Relaxed structures: In7AlAs8

Biaxial strain was applied to In7AlAs8 in the (001) plane. Positive strain is tensile. The atoms and the rest of the lattice relaxed, so that the only stress is the imposed one.

In7AlAs8 (Pmm2), relaxed in WC (SIESTA):
{"group": "Pmm2", "cell": {"a": 4.293, "b": 8.602, "c": 12.131}, "sites": [["Al", "1b", 0, 0.5, 0.1248], ["As", "1c", 0.5, 0, 0.2501], ["As", "1c", 0.5, 0, 0.7547], ["As", "1d", 0.5, 0.5, 0.2354], ["As", "1d", 0.5, 0.5, 0.7503], ["As", "2g", 0, 0.2508, 0.4978], ["As", "2g", 0, 0.2614, 0.0076], ["In", "1a", 0, 0, 0.1245], ["In", "1a", 0, 0, 0.6255], ["In", "1b", 0, 0.5, 0.6243], ["In", "2h", 0.5, 0.2536, 0.8796], ["In", "2h", 0.5, 0.2553, 0.3702]]}

In7AlAs8 (Pmm2), +1.5% biaxial strain in the (001) plane, relaxed in r2SCAN (VASP):
{"group": "Pmm2", "cell": {"a": 4.346, "b": 8.695, "c": 11.893}, "sites": [["Al", "1b", 0, 0.5, 0.1243], ["As", "1c", 0.5, 0, 0.2498], ["As", "1c", 0.5, 0, 0.7551], ["As", "1d", 0.5, 0.5, 0.2348], ["As", "1d", 0.5, 0.5, 0.7499], ["As", "2g", 0, 0.2508, 0.4976], ["As", "2g", 0, 0.2618, 0.0079], ["In", "1a", 0, 0, 0.125], ["In", "1a", 0, 0, 0.6258], ["In", "1b", 0, 0.5, 0.6242], ["In", "2h", 0.5, 0.2541, 0.8799], ["In", "2h", 0.5, 0.255, 0.3702]]}

In7AlAs8 (Pmm2), +1.5% biaxial strain in the (001) plane, relaxed in PBEsol (VASP):
{"group": "Pmm2", "cell": {"a": 4.334, "b": 8.683, "c": 11.845}, "sites": [["Al", "1b", 0, 0.5, 0.1244], ["As", "1c", 0.5, 0, 0.2501], ["As", "1c", 0.5, 0, 0.7549], ["As", "1d", 0.5, 0.5, 0.2354], ["As", "1d", 0.5, 0.5, 0.75], ["As", "2g", 0, 0.2507, 0.4978], ["As", "2g", 0, 0.261, 0.0075], ["In", "1a", 0, 0, 0.125], ["In", "1a", 0, 0, 0.6257], ["In", "1b", 0, 0.5, 0.6242], ["In", "2h", 0.5, 0.2537, 0.8796], ["In", "2h", 0.5, 0.255, 0.3703]]}

In7AlAs8 (Pmm2), +1.5% biaxial strain in the (001) plane, relaxed in WC (SIESTA):
{"group": "Pmm2", "cell": {"a": 4.358, "b": 8.731, "c": 11.911}, "sites": [["Al", "1b", 0, 0.5, 0.1246], ["As", "1c", 0.5, 0, 0.2501], ["As", "1c", 0.5, 0, 0.7548], ["As", "1d", 0.5, 0.5, 0.2352], ["As", "1d", 0.5, 0.5, 0.7502], ["As", "2g", 0, 0.2508, 0.4977], ["As", "2g", 0, 0.2612, 0.0076], ["In", "1a", 0, 0, 0.1248], ["In", "1a", 0, 0, 0.6256], ["In", "1b", 0, 0.5, 0.6243], ["In", "2h", 0.5, 0.2535, 0.8797], ["In", "2h", 0.5, 0.2551, 0.3702]]}

In7AlAs8 (Pmm2), +3% biaxial strain in the (001) plane, relaxed in r2SCAN (VASP):
{"group": "Pmm2", "cell": {"a": 4.41, "b": 8.823, "c": 11.688}, "sites": [["Al", "1b", 0, 0.5, 0.1242], ["As", "1c", 0.5, 0, 0.2498], ["As", "1c", 0.5, 0, 0.7554], ["As", "1d", 0.5, 0.5, 0.2345], ["As", "1d", 0.5, 0.5, 0.7497], ["As", "2g", 0, 0.2507, 0.4976], ["As", "2g", 0, 0.2617, 0.0081], ["In", "1a", 0, 0, 0.1252], ["In", "1a", 0, 0, 0.6259], ["In", "1b", 0, 0.5, 0.6241], ["In", "2h", 0.5, 0.2542, 0.88], ["In", "2h", 0.5, 0.2549, 0.37]]}

In7AlAs8 (Pmm2), +3% biaxial strain in the (001) plane, relaxed in PBEsol (VASP):
{"group": "Pmm2", "cell": {"a": 4.398, "b": 8.811, "c": 11.634}, "sites": [["Al", "1b", 0, 0.5, 0.1242], ["As", "1c", 0.5, 0, 0.2501], ["As", "1c", 0.5, 0, 0.755], ["As", "1d", 0.5, 0.5, 0.235], ["As", "1d", 0.5, 0.5, 0.75], ["As", "2g", 0, 0.2507, 0.4977], ["As", "2g", 0, 0.2609, 0.0077], ["In", "1a", 0, 0, 0.1252], ["In", "1a", 0, 0, 0.6257], ["In", "1b", 0, 0.5, 0.6242], ["In", "2h", 0.5, 0.2537, 0.8798], ["In", "2h", 0.5, 0.2549, 0.3701]]}

In7AlAs8 (Pmm2), +3% biaxial strain in the (001) plane, relaxed in WC (SIESTA):
{"group": "Pmm2", "cell": {"a": 4.422, "b": 8.86, "c": 11.699}, "sites": [["Al", "1b", 0, 0.5, 0.1244], ["As", "1c", 0.5, 0, 0.2501], ["As", "1c", 0.5, 0, 0.755], ["As", "1d", 0.5, 0.5, 0.2348], ["As", "1d", 0.5, 0.5, 0.7501], ["As", "2g", 0, 0.2507, 0.4976], ["As", "2g", 0, 0.2611, 0.0078], ["In", "1a", 0, 0, 0.125], ["In", "1a", 0, 0, 0.6257], ["In", "1b", 0, 0.5, 0.6243], ["In", "2h", 0.5, 0.2536, 0.8799], ["In", "2h", 0.5, 0.2551, 0.37]]}

In7AlAs8 (Pmm2), +4.5% biaxial strain in the (001) plane, relaxed in r2SCAN (VASP):
{"group": "Pmm2", "cell": {"a": 4.474, "b": 8.952, "c": 11.488}, "sites": [["Al", "1b", 0, 0.5, 0.1239], ["As", "1c", 0.5, 0, 0.2498], ["As", "1c", 0.5, 0, 0.7555], ["As", "1d", 0.5, 0.5, 0.2343], ["As", "1d", 0.5, 0.5, 0.7497], ["As", "2g", 0, 0.2506, 0.4975], ["As", "2g", 0, 0.2616, 0.0081], ["In", "1a", 0, 0, 0.1254], ["In", "1a", 0, 0, 0.626], ["In", "1b", 0, 0.5, 0.624], ["In", "2h", 0.5, 0.2541, 0.8801], ["In", "2h", 0.5, 0.2548, 0.3699]]}

In7AlAs8 (Pmm2), +4.5% biaxial strain in the (001) plane, relaxed in PBEsol (VASP):
{"group": "Pmm2", "cell": {"a": 4.462, "b": 8.94, "c": 11.415}, "sites": [["Al", "1b", 0, 0.5, 0.124], ["As", "1c", 0.5, 0, 0.2501], ["As", "1c", 0.5, 0, 0.7552], ["As", "1d", 0.5, 0.5, 0.2345], ["As", "1d", 0.5, 0.5, 0.75], ["As", "2g", 0, 0.2507, 0.4976], ["As", "2g", 0, 0.2608, 0.008], ["In", "1a", 0, 0, 0.1255], ["In", "1a", 0, 0, 0.6257], ["In", "1b", 0, 0.5, 0.6242], ["In", "2h", 0.5, 0.2537, 0.88], ["In", "2h", 0.5, 0.255, 0.3699]]}

In7AlAs8 (Pmm2), +4.5% biaxial strain in the (001) plane, relaxed in WC (SIESTA):
{"group": "Pmm2", "cell": {"a": 4.487, "b": 8.989, "c": 11.478}, "sites": [["Al", "1b", 0, 0.5, 0.1241], ["As", "1c", 0.5, 0, 0.2501], ["As", "1c", 0.5, 0, 0.7552], ["As", "1d", 0.5, 0.5, 0.2342], ["As", "1d", 0.5, 0.5, 0.75], ["As", "2g", 0, 0.2507, 0.4975], ["As", "2g", 0, 0.261, 0.0081], ["In", "1a", 0, 0, 0.1253], ["In", "1a", 0, 0, 0.6257], ["In", "1b", 0, 0.5, 0.6242], ["In", "2h", 0.5, 0.2537, 0.8801], ["In", "2h", 0.5, 0.2551, 0.3698]]}

In7AlAs8 (Pmm2), +4.5% biaxial strain in the (001) plane, other dimensions held, relaxed in r2SCAN (VASP):
{"group": "Pmm2", "cell": {"a": 4.474, "b": 8.952, "c": 12.09}, "sites": [["Al", "1b", 0, 0.5, 0.1235], ["As", "1c", 0.5, 0, 0.2499], ["As", "1c", 0.5, 0, 0.755], ["As", "1d", 0.5, 0.5, 0.2354], ["As", "1d", 0.5, 0.5, 0.7499], ["As", "2g", 0, 0.2509, 0.4977], ["As", "2g", 0, 0.2614, 0.0075], ["In", "1a", 0, 0, 0.1258], ["In", "1a", 0, 0, 0.6259], ["In", "1b", 0, 0.5, 0.6242], ["In", "2h", 0.5, 0.2542, 0.8797], ["In", "2h", 0.5, 0.2545, 0.3704]]}

In7AlAs8 (Pmm2), +4.5% biaxial strain in the (001) plane, other dimensions held, relaxed in PBEsol (VASP):
{"group": "Pmm2", "cell": {"a": 4.462, "b": 8.94, "c": 12.062}, "sites": [["Al", "1b", 0, 0.5, 0.1237], ["As", "1c", 0.5, 0, 0.25], ["As", "1c", 0.5, 0, 0.7547], ["As", "1d", 0.5, 0.5, 0.2359], ["As", "1d", 0.5, 0.5, 0.75], ["As", "2g", 0, 0.2509, 0.4978], ["As", "2g", 0, 0.2607, 0.0073], ["In", "1a", 0, 0, 0.1257], ["In", "1a", 0, 0, 0.6257], ["In", "1b", 0, 0.5, 0.6242], ["In", "2h", 0.5, 0.254, 0.8795], ["In", "2h", 0.5, 0.2544, 0.3704]]}

In7AlAs8 (Pmm2), +4.5% biaxial strain in the (001) plane, other dimensions held, relaxed in WC (SIESTA):
{"group": "Pmm2", "cell": {"a": 4.487, "b": 8.989, "c": 12.131}, "sites": [["Al", "1b", 0, 0.5, 0.1238], ["As", "1c", 0.5, 0, 0.2501], ["As", "1c", 0.5, 0, 0.7548], ["As", "1d", 0.5, 0.5, 0.2357], ["As", "1d", 0.5, 0.5, 0.75], ["As", "2g", 0, 0.2509, 0.4978], ["As", "2g", 0, 0.2609, 0.0073], ["In", "1a", 0, 0, 0.1255], ["In", "1a", 0, 0, 0.6257], ["In", "1b", 0, 0.5, 0.6242], ["In", "2h", 0.5, 0.2539, 0.8796], ["In", "2h", 0.5, 0.2546, 0.3704]]}
